Relaxed structures: ZrNb2C2

Films of ZrNb2C2 with (100) faces were cut to different thicknesses. Each has the bulk's composition, and bare surfaces. Indices refer to the conventional cell of the ordered crystal (Immm). The in-plane lattice was held at the bulk's, and all atoms relaxed.

The (100) surface of ZrNb2C2 (Immm), 4.8 Å film, relaxed in r2SCAN:
15
Lattice="9.9713 0 0 0 4.3703 0 0 0 16.2224" pbc="T T F"
C 1.788 0 6.526
C 8.183 0 6.526
Zr 4.986 2.185 6.607
Nb 1.802 2.185 6.731
Nb 8.169 2.185 6.731
Zr 0 0 8.111
Nb 3.202 0 8.111
Nb 6.769 0 8.111
C 3.435 2.185 8.111
C 6.536 2.185 8.111
Nb 1.802 2.185 9.491
Nb 8.169 2.185 9.491
Zr 4.986 2.185 9.615
C 1.788 0 9.696
C 8.183 0 9.696

The (100) surface of ZrNb2C2 (Immm), 4.8 Å film, relaxed in PBEsol:
15
Lattice="9.8716 0 0 0 4.3478 0 0 0 16.2224" pbc="T T F"
C 1.77 0 6.543
C 8.101 0 6.543
Zr 4.936 2.174 6.618
Nb 1.769 2.174 6.74
Nb 8.103 2.174 6.74
Zr 0 0 8.111
Nb 3.183 0 8.111
Nb 6.689 0 8.111
C 3.385 2.174 8.111
C 6.486 2.174 8.111
Nb 1.769 2.174 9.482
Nb 8.103 2.174 9.482
Zr 4.936 2.174 9.605
C 1.77 0 9.679
C 8.101 0 9.679

The (100) surface of ZrNb2C2 (Immm), 4.8 Å film, relaxed in r2SCAN+SOC:
15
Lattice="9.9715 0 0 0 4.3708 0 0 0 16.2224" pbc="T T F"
C 1.784 0 6.526
C 8.187 0 6.526
Zr 4.986 2.185 6.608
Nb 1.804 2.185 6.73
Nb 8.168 2.185 6.73
Zr 0 0 8.111
Nb 3.202 0 8.111
Nb 6.769 0 8.111
C 3.434 2.185 8.111
C 6.537 2.185 8.111
Nb 1.804 2.185 9.493
Nb 8.168 2.185 9.493
Zr 4.986 2.185 9.615
C 1.784 0 9.696
C 8.187 0 9.696

The (100) surface of ZrNb2C2 (Immm), 6.4 Å film, relaxed in r2SCAN:
20
Lattice="9.9713 0 0 0 4.3703 0 0 0 17.8337" pbc="T T F"
C 1.793 0 6.535
C 8.179 0 6.535
Nb 1.965 2.185 6.563
Nb 8.006 2.185 6.563
Zr 4.986 2.185 6.654
Zr 0 0 7.975
Nb 3.141 0 8.129
Nb 6.83 0 8.129
C 3.372 2.185 8.143
C 6.599 2.185 8.143
C 1.613 0 9.691
C 8.358 0 9.691
Nb 1.844 2.185 9.705
Nb 8.127 2.185 9.705
Zr 4.986 2.185 9.858
Zr 0 0 11.179
Nb 3.021 0 11.271
Nb 6.951 0 11.271
C 3.193 2.185 11.298
C 6.778 2.185 11.298

The (100) surface of ZrNb2C2 (Immm), 6.4 Å film, relaxed in PBEsol:
20
Lattice="9.8716 0 0 0 4.3478 0 0 0 17.8337" pbc="T T F"
C 1.782 0 6.549
C 8.09 0 6.549
Nb 1.927 2.174 6.602
Nb 7.945 2.174 6.602
Zr 4.936 2.174 6.665
Zr 0 0 7.987
Nb 3.129 0 8.141
Nb 6.743 0 8.141
C 3.339 2.174 8.155
C 6.533 2.174 8.155
C 1.597 0 9.678
C 8.275 0 9.678
Nb 1.807 2.174 9.692
Nb 8.065 2.174 9.692
Zr 4.936 2.174 9.847
Zr 0 0 11.168
Nb 3.009 0 11.232
Nb 6.862 0 11.232
C 3.154 2.174 11.285
C 6.718 2.174 11.285

The (100) surface of ZrNb2C2 (Immm), 6.4 Å film, relaxed in r2SCAN+SOC:
20
Lattice="9.9715 0 0 0 4.3708 0 0 0 17.8337" pbc="T T F"
C 1.793 0 6.535
C 8.179 0 6.535
Nb 1.964 2.185 6.563
Nb 8.007 2.185 6.563
Zr 4.986 2.185 6.654
Zr 0 0 7.975
Nb 3.142 0 8.129
Nb 6.83 0 8.129
C 3.372 2.185 8.143
C 6.599 2.185 8.143
C 1.614 0 9.691
C 8.358 0 9.691
Nb 1.844 2.185 9.705
Nb 8.128 2.185 9.705
Zr 4.986 2.185 9.858
Zr 0 0 11.179
Nb 3.022 0 11.27
Nb 6.95 0 11.27
C 3.193 2.185 11.298
C 6.778 2.185 11.298

The (100) surface of ZrNb2C2 (Immm), 8.1 Å film, relaxed in r2SCAN:
25
Lattice="9.9713 0 0 0 4.3703 0 0 0 19.4449" pbc="T T F"
C 1.744 0 6.558
C 8.227 0 6.558
Nb 1.896 2.185 6.584
Zr 4.986 2.185 6.615
Nb 8.076 2.185 6.584
Zr 0 0 8.036
Nb 3.161 0 8.086
Nb 6.81 0 8.086
C 3.358 2.185 8.089
C 6.614 2.185 8.089
C 1.65 0 9.722
C 8.322 0 9.722
Nb 1.898 2.185 9.722
Zr 4.986 2.185 9.722
Nb 8.074 2.185 9.722
Zr 0 0 11.409
Nb 3.161 0 11.359
Nb 6.81 0 11.359
C 3.358 2.185 11.356
C 6.614 2.185 11.356
Zr 4.986 2.185 12.83
C 1.744 0 12.887
C 8.227 0 12.887
Nb 1.896 2.185 12.861
Nb 8.076 2.185 12.861

The (100) surface of ZrNb2C2 (Immm), 8.1 Å film, relaxed in PBEsol:
25
Lattice="9.8716 0 0 0 4.3478 0 0 0 19.4449" pbc="T T F"
C 1.723 0 6.579
C 8.148 0 6.579
Nb 1.855 2.174 6.621
Zr 4.936 2.174 6.64
Nb 8.017 2.174 6.621
Zr 0 0 8.057
Nb 3.14 0 8.099
Nb 6.731 0 8.099
C 3.322 2.174 8.106
C 6.55 2.174 8.106
C 1.636 0 9.722
C 8.236 0 9.722
Nb 1.869 2.174 9.722
Zr 4.936 2.174 9.722
Nb 8.002 2.174 9.722
Nb 3.14 0 11.346
Nb 6.731 0 11.346
C 3.322 2.174 11.339
C 6.55 2.174 11.339
Zr 0 0 11.388
Nb 1.855 2.174 12.823
Zr 4.936 2.174 12.805
Nb 8.017 2.174 12.823
C 1.723 0 12.866
C 8.148 0 12.866

The (100) surface of ZrNb2C2 (Immm), 8.1 Å film, relaxed in r2SCAN+SOC:
25
Lattice="9.9715 0 0 0 4.3708 0 0 0 19.4449" pbc="T T F"
C 1.744 0 6.558
C 8.228 0 6.558
Nb 1.895 2.185 6.583
Zr 4.986 2.185 6.615
Nb 8.077 2.185 6.583
Zr 0 0 8.037
Nb 3.161 0 8.085
Nb 6.811 0 8.085
C 3.357 2.185 8.088
C 6.614 2.185 8.088
C 1.65 0 9.722
C 8.321 0 9.722
Nb 1.898 2.185 9.722
Zr 4.986 2.185 9.722
Nb 8.073 2.185 9.722
Zr 0 0 11.408
Nb 3.161 0 11.359
Nb 6.811 0 11.359
C 3.357 2.185 11.357
C 6.614 2.185 11.357
Zr 4.986 2.185 12.83
C 1.744 0 12.887
C 8.228 0 12.887
Nb 1.895 2.185 12.862
Nb 8.077 2.185 12.862

The (100) surface of ZrNb2C2 (Immm), 9.7 Å film, relaxed in r2SCAN:
30
Lattice="9.9713 0 0 0 4.3703 0 0 0 21.0561" pbc="T T F"
C 1.768 0 6.548
C 8.203 0 6.548
Nb 1.921 2.185 6.584
Zr 4.986 2.185 6.619
Nb 8.05 2.185 6.584
Zr 0 0 7.983
Nb 3.185 0 8.083
Nb 6.787 0 8.083
C 3.383 2.185 8.119
C 6.588 2.185 8.119
C 1.68 0 9.695
C 8.291 0 9.695
Nb 1.893 2.185 9.683
Nb 8.079 2.185 9.683
Zr 4.986 2.185 9.775
Zr 0 0 11.281
Nb 3.093 0 11.373
Nb 6.878 0 11.373
C 3.306 2.185 11.361
C 6.666 2.185 11.361
C 1.602 0 12.937
C 8.369 0 12.937
Nb 1.801 2.185 12.973
Nb 8.17 2.185 12.973
Zr 4.986 2.185 13.073
Zr 0 0 14.438
Nb 3.065 0 14.472
Nb 6.907 0 14.472
C 3.217 2.185 14.508
C 6.754 2.185 14.508

The (100) surface of ZrNb2C2 (Immm), 9.7 Å film, relaxed in PBEsol:
30
Lattice="9.8716 0 0 0 4.3478 0 0 0 21.0561" pbc="T T F"
C 1.751 0 6.574
C 8.121 0 6.574
Nb 1.879 2.174 6.633
Zr 4.936 2.174 6.644
Nb 7.993 2.174 6.633
Zr 0 0 8.016
Nb 3.163 0 8.105
Nb 6.709 0 8.105
C 3.348 2.174 8.14
C 6.524 2.174 8.14
C 1.663 0 9.7
C 8.208 0 9.7
Nb 1.864 2.174 9.69
Nb 8.008 2.174 9.69
Zr 4.936 2.174 9.777
Zr 0 0 11.279
Nb 3.072 0 11.366
Nb 6.8 0 11.366
C 3.272 2.174 11.356
C 6.599 2.174 11.356
C 1.588 0 12.916
C 8.284 0 12.916
Nb 1.773 2.174 12.951
Zr 4.936 2.174 13.04
Nb 8.099 2.174 12.951
Zr 0 0 14.412
Nb 3.057 0 14.423
Nb 6.815 0 14.423
C 3.185 2.174 14.482
C 6.687 2.174 14.482

The (100) surface of ZrNb2C2 (Immm), 9.7 Å film, relaxed in r2SCAN+SOC:
30
Lattice="9.9715 0 0 0 4.3708 0 0 0 21.0561" pbc="T T F"
C 1.768 0 6.547
C 8.204 0 6.547
Nb 1.92 2.185 6.584
Zr 4.986 2.185 6.619
Nb 8.051 2.185 6.584
Zr 0 0 7.983
Nb 3.184 0 8.082
Nb 6.788 0 8.082
C 3.383 2.185 8.119
C 6.589 2.185 8.119
C 1.68 0 9.695
C 8.291 0 9.695
Nb 1.893 2.185 9.683
Nb 8.079 2.185 9.683
Zr 4.986 2.185 9.774
Zr 0 0 11.282
Nb 3.093 0 11.373
Nb 6.879 0 11.373
C 3.305 2.185 11.361
C 6.666 2.185 11.361
C 1.603 0 12.938
C 8.368 0 12.938
Nb 1.802 2.185 12.974
Nb 8.17 2.185 12.974
Zr 4.986 2.185 13.073
Zr 0 0 14.437
Nb 3.065 0 14.472
Nb 6.906 0 14.472
C 3.218 2.185 14.509
C 6.753 2.185 14.509
